Relaxed structures: SnSiGe2

In SnSiGe2, every Sn atom was replaced by Hf or Pb. Each began in the structure of SnSiGe2, and the atoms and the lattice relaxed within its symmetry.

SnSiGe2 (Amm2), relaxed in r2SCAN (VASP):
{"group": "Amm2", "cell": {"a": 4.11, "b": 8.261, "c": 11.707}, "sites": [["Ge", "2a", 0, 0, 0.6153], ["Ge", "2b", 0.5, 0, 0.2628], ["Ge", "4d", 0, 0.2408, 0.4931], ["Si", "4e", 0.5, 0.2401, 0.3791], ["Sn", "2a", 0, 0, 0.1255], ["Sn", "2b", 0.5, 0, 0.7521]]}

SnSiGe2 (Amm2), relaxed in PBEsol (VASP):
{"group": "Amm2", "cell": {"a": 4.103, "b": 8.249, "c": 11.679}, "sites": [["Ge", "2a", 0, 0, 0.6153], ["Ge", "2b", 0.5, 0, 0.2628], ["Ge", "4d", 0, 0.2409, 0.493], ["Si", "4e", 0.5, 0.2404, 0.3791], ["Sn", "2a", 0, 0, 0.1253], ["Sn", "2b", 0.5, 0, 0.7524]]}

SnSiGe2 (Amm2), relaxed in r2SCAN+rVV10 (VASP):
{"group": "Amm2", "cell": {"a": 4.104, "b": 8.253, "c": 11.691}, "sites": [["Ge", "2a", 0, 0, 0.615], ["Ge", "2b", 0.5, 0, 0.2629], ["Ge", "4d", 0, 0.2411, 0.4932], ["Si", "4e", 0.5, 0.2402, 0.3792], ["Sn", "2a", 0, 0, 0.1256], ["Sn", "2b", 0.5, 0, 0.7518]]}

SnSiGe2 (Amm2), relaxed in MS1 (VASP):
{"group": "Amm2", "cell": {"a": 4.108, "b": 8.284, "c": 11.71}, "sites": [["Ge", "2a", 0, 0, 0.6123], ["Ge", "2b", 0.5, 0, 0.2663], ["Ge", "4d", 0, 0.2421, 0.4934], ["Si", "4e", 0.5, 0.2422, 0.379], ["Sn", "2a", 0, 0, 0.1274], ["Sn", "2b", 0.5, 0, 0.7491]]}

SnSiGe2 (Amm2), relaxed in WC (SIESTA):
{"group": "Amm2", "cell": {"a": 4.135, "b": 8.311, "c": 11.773}, "sites": [["Ge", "2a", 0, 0, 0.6151], ["Ge", "2b", 0.5, 0, 0.2631], ["Ge", "4d", 0, 0.2418, 0.4929], ["Si", "4e", 0.5, 0.241, 0.379], ["Sn", "2a", 0, 0, 0.1258], ["Sn", "2b", 0.5, 0, 0.752]]}

HfSiGe2 (Amm2), unstable to distortion according to a learned potential, relaxed in PBEsol (VASP):
{"group": "Amm2", "cell": {"a": 2.924, "b": 9.316, "c": 12.466}, "sites": [["Ge", "2a", 0, 0, 0.6422], ["Ge", "2b", 0.5, 0, 0.2388], ["Ge", "4d", 0, 0.2119, 0.5158], ["Hf", "2a", 0, 0, 0.0499], ["Hf", "2b", 0.5, 0, 0.8335], ["Si", "4e", 0.5, 0.2109, 0.3521]]}

HfSiGe2 (Amm2), unstable to distortion according to a learned potential, relaxed in r2SCAN+rVV10 (VASP):
{"group": "Amm2", "cell": {"a": 2.984, "b": 9.366, "c": 12.408}, "sites": [["Ge", "2a", 0, 0, 0.6378], ["Ge", "2b", 0.5, 0, 0.2425], ["Ge", "4d", 0, 0.2133, 0.5156], ["Hf", "2a", 0, 0, 0.0529], ["Hf", "2b", 0.5, 0, 0.8299], ["Si", "4e", 0.5, 0.2116, 0.3529]]}

HfSiGe2 (Amm2), unstable to distortion according to a learned potential, relaxed in WC (SIESTA):
{"group": "Amm2", "cell": {"a": 2.944, "b": 9.378, "c": 12.499}, "sites": [["Ge", "2a", 0, 0, 0.6425], ["Ge", "2b", 0.5, 0, 0.2388], ["Ge", "4d", 0, 0.2134, 0.5161], ["Hf", "2a", 0, 0, 0.0499], ["Hf", "2b", 0.5, 0, 0.8339], ["Si", "4e", 0.5, 0.2124, 0.3513]]}

PbSiGe2 (Amm2), relaxed in PBEsol (VASP):
{"group": "Amm2", "cell": {"a": 4.135, "b": 8.396, "c": 11.965}, "sites": [["Ge", "2a", 0, 0, 0.611], ["Ge", "2b", 0.5, 0, 0.2673], ["Ge", "4d", 0, 0.2366, 0.4915], ["Pb", "2a", 0, 0, 0.1241], ["Pb", "2b", 0.5, 0, 0.7536], ["Si", "4e", 0.5, 0.236, 0.3805]]}

PbSiGe2 (Amm2), relaxed in r2SCAN+rVV10 (VASP):
{"group": "Amm2", "cell": {"a": 4.145, "b": 8.406, "c": 11.97}, "sites": [["Ge", "2a", 0, 0, 0.6108], ["Ge", "2b", 0.5, 0, 0.2673], ["Ge", "4d", 0, 0.2363, 0.4915], ["Pb", "2a", 0, 0, 0.1244], ["Pb", "2b", 0.5, 0, 0.7528], ["Si", "4e", 0.5, 0.2353, 0.3809]]}

PbSiGe2 (Amm2), relaxed in MS1 (VASP):
{"group": "Amm2", "cell": {"a": 4.151, "b": 8.379, "c": 11.994}, "sites": [["Ge", "2a", 0, 0, 0.6102], ["Ge", "2b", 0.5, 0, 0.2672], ["Ge", "4d", 0, 0.2375, 0.4913], ["Pb", "2a", 0, 0, 0.1259], ["Pb", "2b", 0.5, 0, 0.752], ["Si", "4e", 0.5, 0.2366, 0.3811]]}

PbSiGe2 (Amm2), relaxed in WC (SIESTA):
{"group": "Amm2", "cell": {"a": 4.169, "b": 8.463, "c": 12.082}, "sites": [["Ge", "2a", 0, 0, 0.6109], ["Ge", "2b", 0.5, 0, 0.2677], ["Ge", "4d", 0, 0.2372, 0.4913], ["Pb", "2a", 0, 0, 0.1245], ["Pb", "2b", 0.5, 0, 0.7534], ["Si", "4e", 0.5, 0.2364, 0.3805]]}

PbSiGe2 (Amm2), held on the lattice of SnSiGe2, relaxed in r2SCAN (VASP):
{"group": "Amm2", "cell": {"a": 4.112, "b": 8.263, "c": 11.69}, "sites": [["Ge", "2a", 0, 0, 0.6119], ["Ge", "2b", 0.5, 0, 0.2665], ["Ge", "4d", 0, 0.2369, 0.4911], ["Pb", "2a", 0, 0, 0.1244], ["Pb", "2b", 0.5, 0, 0.7534], ["Si", "4e", 0.5, 0.2363, 0.3808]]}

PbSiGe2 (Amm2), held on the lattice of SnSiGe2, relaxed in PBEsol (VASP):
{"group": "Amm2", "cell": {"a": 4.104, "b": 8.256, "c": 11.661}, "sites": [["Ge", "2a", 0, 0, 0.6119], ["Ge", "2b", 0.5, 0, 0.2665], ["Ge", "4d", 0, 0.237, 0.491], ["Pb", "2a", 0, 0, 0.1241], ["Pb", "2b", 0.5, 0, 0.7537], ["Si", "4e", 0.5, 0.2366, 0.3809]]}

PbSiGe2 (Amm2), held on the lattice of SnSiGe2, relaxed in r2SCAN+rVV10 (VASP):
{"group": "Amm2", "cell": {"a": 4.107, "b": 8.254, "c": 11.674}, "sites": [["Ge", "2a", 0, 0, 0.6115], ["Ge", "2b", 0.5, 0, 0.2667], ["Ge", "4d", 0, 0.2369, 0.491], ["Pb", "2a", 0, 0, 0.1244], ["Pb", "2b", 0.5, 0, 0.753], ["Si", "4e", 0.5, 0.2359, 0.3812]]}

PbSiGe2 (Amm2), held on the lattice of SnSiGe2, relaxed in WC (SIESTA):
{"group": "Amm2", "cell": {"a": 4.137, "b": 8.318, "c": 11.756}, "sites": [["Ge", "2a", 0, 0, 0.6116], ["Ge", "2b", 0.5, 0, 0.267], ["Ge", "4d", 0, 0.2378, 0.4908], ["Pb", "2a", 0, 0, 0.1247], ["Pb", "2b", 0.5, 0, 0.7533], ["Si", "4e", 0.5, 0.2372, 0.3809]]}
